Relaxed structures: Mg2ZrPbO6

Biaxial strain was applied to Mg2ZrPbO6 in the (0001) plane. Positive strain is tensile. The atoms and the rest of the lattice relaxed, so that the only stress is the imposed one.

Mg2ZrPbO6 (R3), relaxed in HSE06 (VASP):
{"group": "R3", "cell": {"a": 5.323, "c": 14.295}, "sites": [["Mg", "3a", 0, 0, 0.0007], ["Mg", "3a", 0, 0, 0.5003], ["O", "9b", 0.0284, 0.6673, 0.0639], ["O", "9b", 0.0436, 0.3661, 0.562], ["Pb", "3a", 0, 0, 0.2889], ["Zr", "3a", 0, 0, 0.7893]]}

Mg2ZrPbO6 (R3), relaxed in SCAN (VASP):
{"group": "R3", "cell": {"a": 5.332, "c": 14.274}, "sites": [["Mg", "3a", 0, 0, 0.0002], ["Mg", "3a", 0, 0, 0.4994], ["O", "9b", 0.0304, 0.672, 0.0648], ["O", "9b", 0.0504, 0.3646, 0.5623], ["Pb", "3a", 0, 0, 0.288], ["Zr", "3a", 0, 0, 0.7879]]}

Mg2ZrPbO6 (R3), +1% biaxial strain in the (0001) plane, relaxed in HSE06 (VASP):
{"group": "R3", "cell": {"a": 5.376, "c": 14.19}, "sites": [["Mg", "3a", 0, 0, 0.0016], ["Mg", "3a", 0, 0, 0.5009], ["O", "9b", 0.0012, 0.6956, 0.3971], ["O", "9b", 0.0432, 0.3674, 0.5618], ["Pb", "3a", 0, 0, 0.2885], ["Zr", "3a", 0, 0, 0.7889]]}

Mg2ZrPbO6 (R3), +1% biaxial strain in the (0001) plane, relaxed in PBEsol (VASP):
{"group": "R3", "cell": {"a": 5.393, "c": 14.173}, "sites": [["Mg", "3a", 0, 0, 0.0015], ["Mg", "3a", 0, 0, 0.5004], ["O", "9b", 0.0283, 0.6674, 0.0646], ["O", "9b", 0.0482, 0.3678, 0.562], ["Pb", "3a", 0, 0, 0.2872], ["Zr", "3a", 0, 0, 0.7878]]}

Mg2ZrPbO6 (R3), +1% biaxial strain in the (0001) plane, relaxed in r2SCAN (VASP):
{"group": "R3", "cell": {"a": 5.39, "c": 14.19}, "sites": [["Mg", "3a", 0, 0, 0.0012], ["Mg", "3a", 0, 0, 0.5001], ["O", "9b", 0.0292, 0.6692, 0.0646], ["O", "9b", 0.0475, 0.3661, 0.5623], ["Pb", "3a", 0, 0, 0.2871], ["Zr", "3a", 0, 0, 0.7877]]}

Mg2ZrPbO6 (R3), +1% biaxial strain in the (0001) plane, relaxed in SCAN (VASP):
{"group": "R3", "cell": {"a": 5.385, "c": 14.161}, "sites": [["Mg", "3a", 0, 0, 0.001], ["Mg", "3a", 0, 0, 0.5001], ["O", "9b", 0.0298, 0.6702, 0.0647], ["O", "9b", 0.0499, 0.366, 0.5622], ["Pb", "3a", 0, 0, 0.2875], ["Zr", "3a", 0, 0, 0.7874]]}

Mg2ZrPbO6 (R3), +2% biaxial strain in the (0001) plane, relaxed in HSE06 (VASP):
{"group": "R3", "cell": {"a": 5.429, "c": 14.087}, "sites": [["Mg", "3a", 0, 0, 0.0024], ["Mg", "3a", 0, 0, 0.5015], ["O", "9b", 0.003, 0.6968, 0.397], ["O", "9b", 0.0428, 0.3688, 0.5617], ["Pb", "3a", 0, 0, 0.2881], ["Zr", "3a", 0, 0, 0.7885]]}

Mg2ZrPbO6 (R3), +2% biaxial strain in the (0001) plane, relaxed in PBEsol (VASP):
{"group": "R3", "cell": {"a": 5.446, "c": 14.062}, "sites": [["Mg", "3a", 0, 0, 0.4989], ["Mg", "3a", 0, 0, 0.9976], ["O", "9b", 0.012, 0.2975, 0.1048], ["O", "9b", 0.0286, 0.6676, 0.2688], ["Pb", "3a", 0, 0, 0.7133], ["Zr", "3a", 0, 0, 0.2126]]}

Mg2ZrPbO6 (R3), +2% biaxial strain in the (0001) plane, relaxed in r2SCAN (VASP):
{"group": "R3", "cell": {"a": 5.443, "c": 14.085}, "sites": [["Mg", "3a", 0, 0, 0.4993], ["Mg", "3a", 0, 0, 0.9981], ["O", "9b", 0.0008, 0.6952, 0.6021], ["O", "9b", 0.013, 0.2993, 0.1045], ["Pb", "3a", 0, 0, 0.7134], ["Zr", "3a", 0, 0, 0.2127]]}

Mg2ZrPbO6 (R3), +2% biaxial strain in the (0001) plane, relaxed in SCAN (VASP):
{"group": "R3", "cell": {"a": 5.439, "c": 14.053}, "sites": [["Mg", "3a", 0, 0, 0.4992], ["Mg", "3a", 0, 0, 0.9982], ["O", "9b", 0.0017, 0.6958, 0.602], ["O", "9b", 0.0154, 0.2994, 0.1046], ["Pb", "3a", 0, 0, 0.713], ["Zr", "3a", 0, 0, 0.2131]]}

Mg2ZrPbO6 (R3), +3% biaxial strain in the (0001) plane, relaxed in HSE06 (VASP):
{"group": "R3", "cell": {"a": 5.482, "c": 13.988}, "sites": [["Mg", "3a", 0, 0, 0.0031], ["Mg", "3a", 0, 0, 0.5021], ["O", "9b", 0.0048, 0.6979, 0.397], ["O", "9b", 0.0423, 0.3702, 0.5616], ["Pb", "3a", 0, 0, 0.2877], ["Zr", "3a", 0, 0, 0.7881]]}

Mg2ZrPbO6 (R3), +3% biaxial strain in the (0001) plane, relaxed in PBEsol (VASP):
{"group": "R3", "cell": {"a": 5.499, "c": 13.957}, "sites": [["Mg", "3a", 0, 0, 0.4983], ["Mg", "3a", 0, 0, 0.9969], ["O", "9b", 0.0102, 0.2961, 0.105], ["O", "9b", 0.0297, 0.6694, 0.2688], ["Pb", "3a", 0, 0, 0.7137], ["Zr", "3a", 0, 0, 0.2131]]}

Mg2ZrPbO6 (R3), +3% biaxial strain in the (0001) plane, relaxed in r2SCAN (VASP):
{"group": "R3", "cell": {"a": 5.497, "c": 13.983}, "sites": [["Mg", "3a", 0, 0, 0.0027], ["Mg", "3a", 0, 0, 0.5013], ["O", "9b", 0.001, 0.6955, 0.3978], ["O", "9b", 0.0467, 0.3688, 0.5621], ["Pb", "3a", 0, 0, 0.2862], ["Zr", "3a", 0, 0, 0.7868]]}

Mg2ZrPbO6 (R3), +3% biaxial strain in the (0001) plane, relaxed in SCAN (VASP):
{"group": "R3", "cell": {"a": 5.492, "c": 13.95}, "sites": [["Mg", "3a", 0, 0, 0.4986], ["Mg", "3a", 0, 0, 0.9974], ["O", "9b", 0.0135, 0.298, 0.1047], ["O", "9b", 0.0285, 0.6668, 0.2688], ["Pb", "3a", 0, 0, 0.7133], ["Zr", "3a", 0, 0, 0.2135]]}

Mg2ZrPbO6 (R3), +3% biaxial strain in the (0001) plane, other dimensions held, relaxed in HSE06 (VASP):
{"group": "R3", "cell": {"a": 5.482, "c": 14.298}, "sites": [["Mg", "3a", 0, 0, 0.0021], ["Mg", "3a", 0, 0, 0.5019], ["O", "9b", 0.0072, 0.6985, 0.3967], ["O", "9b", 0.0411, 0.3707, 0.5613], ["Pb", "3a", 0, 0, 0.2891], ["Zr", "3a", 0, 0, 0.7895]]}

Mg2ZrPbO6 (R3), +3% biaxial strain in the (0001) plane, other dimensions held, relaxed in PBEsol (VASP):
{"group": "R3", "cell": {"a": 5.499, "c": 14.287}, "sites": [["Mg", "3a", 0, 0, 0.4986], ["Mg", "3a", 0, 0, 0.9979], ["O", "9b", 0.0084, 0.2956, 0.1053], ["O", "9b", 0.0302, 0.672, 0.2691], ["Pb", "3a", 0, 0, 0.712], ["Zr", "3a", 0, 0, 0.2114]]}

Mg2ZrPbO6 (R3), +3% biaxial strain in the (0001) plane, other dimensions held, relaxed in r2SCAN (VASP):
{"group": "R3", "cell": {"a": 5.497, "c": 14.3}, "sites": [["Mg", "3a", 0, 0, 0.0018], ["Mg", "3a", 0, 0, 0.501], ["O", "9b", 0.0034, 0.6959, 0.3975], ["O", "9b", 0.0455, 0.3692, 0.5617], ["Pb", "3a", 0, 0, 0.2878], ["Zr", "3a", 0, 0, 0.7884]]}

Mg2ZrPbO6 (R3), +3% biaxial strain in the (0001) plane, other dimensions held, relaxed in SCAN (VASP):
{"group": "R3", "cell": {"a": 5.492, "c": 14.274}, "sites": [["Mg", "3a", 0, 0, 0.4987], ["Mg", "3a", 0, 0, 0.9984], ["O", "9b", 0.0115, 0.2974, 0.1051], ["O", "9b", 0.029, 0.6693, 0.2691], ["Pb", "3a", 0, 0, 0.7116], ["Zr", "3a", 0, 0, 0.2119]]}
